Relaxed structures: ReSTe

Superlattices of ReSTe and ReSSe were built with (001) interfaces. Each has n planes of Te and then n of Se, and n was varied. Each stands free: its atoms and lattice relaxed, so the two kinds of layer share one in-plane lattice. The two pure crystals are given unstrained, in the same structure.

Re2S2TeSe (Imm2), 1 + 1 superlattice, relaxed in PBEsol (VASP):
{"group": "Imm2", "cell": {"a": 6.869, "b": 7.088, "c": 9.742}, "sites": [["Re", "4c", 0.2038, 0.5, 0.0982], ["Re", "4d", 0, 0.3045, 0.8976], ["S", "4c", 0.2317, 0, 0.3618], ["S", "4d", 0, 0.2415, 0.1308], ["Se", "4d", 0, 0.232, 0.6316], ["Te", "4c", 0.2484, 0.5, 0.38]]}

Re2S2TeSe (P-4m2), 2 + 2 superlattice, relaxed in PBEsol (VASP):
{"group": "P-4m2", "cell": {"a": 6.967, "c": 9.772}, "sites": [["Re", "4j", 0, 0.3041, 0.1571], ["Re", "4k", 0.2037, 0.5, 0.3574], ["S", "4j", 0, 0.2379, 0.3906], ["S", "4k", 0.2661, 0.5, 0.1232], ["Se", "4k", 0.2659, 0.5, 0.6206], ["Te", "4j", 0, 0.2515, 0.874]]}

ReSSe (F-43m), relaxed in PBEsol (VASP):
{"group": "F-43m", "cell": {"a": 9.612}, "sites": [["Re", "16e", 0.1478, 0.1478, 0.3522], ["S", "16e", 0.1149, 0.1149, 0.1149], ["Se", "16e", 0.1213, 0.1213, 0.6213]]}
